Monoclinic PbGe2SiO8 from first principles

PbGe2SiO8 was derived from SnGe2SiO8 (C2; itself made from SiO2 by substitution) by replacing Sn by Pb.

How was it computed?
We optimised the atoms and lattice with plane-wave PBE in VASP, keeping the symmetry. We then ran the hybrid HSE06@PBE (GPAW) and rSCAN (GPAW) on the result. For comparison we relaxed it with the machine-learned potential MACE-MPA-0.

Computing times, on virtual CPUs of a shared server
Method | k-points | One run
PBE (VASP) | 5×5×3 | not given
rSCAN (GPAW) | 5×5×3 | 6.1 min on 8 CPUs
HSE06@PBE (GPAW) | 3×3×2 | 1.9 min on 4 CPUs
MACE-MPA-0 | n/a | under 1 s on 1 CPU
One run is the wall time to compute the 12-atom cell from scratch, at fixed geometry with those k-points, plus any analysis of its bands, orbitals and charges, which differs between methods.

Spin-orbit coupling is left out of the properties listed below, though the crystal holds Pb.

Where are the atoms?
Monoclinic, C2 (No. 5), with a = 7.106 Å, b = 7.111 Å, c = 7.768 Å, β = 90.3°
O 4c (0.321, 0.463, 0.045), 4c (0.223, 0.015, 0.566), 4c (0.042, 0.702, 0.173), 4c (0.021, 0.306, 0.251)
Si 2a (0, 0.827, 0)
Ge 4c (0.176, 0.501, 0.225)
Pb 2b (0, 0.200, 1/2)

Si has 4 O at 1.64 Å; Ge has 4 O at 1.76 to 1.78 Å; Pb has 4 O at 2.08 to 2.12 Å.

What does the calculation predict?
Band gap (eV): PBE gives 1.64, HSE06@PBE gives 3.22, rSCAN gives 2.06
Formation energy (eV/atom): PBE gives −1.646, MACE-MPA-0 gives −1.811
Volume per atom (Å³): PBE gives 16.35, MACE-MPA-0 gives 16.76
Bulk modulus (GPa): MACE-MPA-0 gives 15
Harmonic-mean electron mass (m_e): PBE gives 0.714
Highest TO phonon at Γ (cm⁻¹): PBE gives 1007, MACE-MPA-0 gives 983

In PBE the gap is direct; the valence edge is mainly O p; the conduction edge is mainly O p and Pb s. PBEsol in the program GPAW disagrees on the volume per atom, giving 14.93 Å³.

What is known of its stability?
At 0 K, PBE finds no imaginary vibration at the zone centre.